Relaxed structures: Mn2Fe2PtNi3

In Mn2Fe2PtNi3, every Fe atom was replaced by Co or Ru. Each began in the structure of Mn2Fe2PtNi3, and the atoms and the lattice relaxed within its symmetry.

Mn2Ru2PtNi3 (C2/m), spin-polarized, unstable to distortion according to a learned potential, relaxed in PBEsol:
{"group": "C2/m", "cell": {"a": 8.994, "b": 5.132, "c": 5.121, "beta": 123.78}, "sites": [["Mn", "4f", 0.25, 0.25, 0.5], ["Ni", "2a", 0, 0, 0], ["Ni", "2b", 0, 0.5, 0], ["Ni", "2c", 0, 0, 0.5], ["Pt", "2d", 0, 0.5, 0.5], ["Ru", "4e", 0.25, 0.25, 0]]}

Mn2Ru2PtNi3 (C2/m), held on the lattice of Mn2Fe2PtNi3, spin-polarized, relaxed in PBEsol:
{"group": "C2/m", "cell": {"a": 8.821, "b": 5.072, "c": 5.068, "beta": 124.9}, "sites": [["Mn", "4e", 0.25, 0.25, 0], ["Ni", "2a", 0, 0, 0], ["Ni", "2b", 0, 0.5, 0], ["Ni", "2c", 0, 0, 0.5], ["Pt", "2d", 0, 0.5, 0.5], ["Ru", "4f", 0.25, 0.25, 0.5]]}
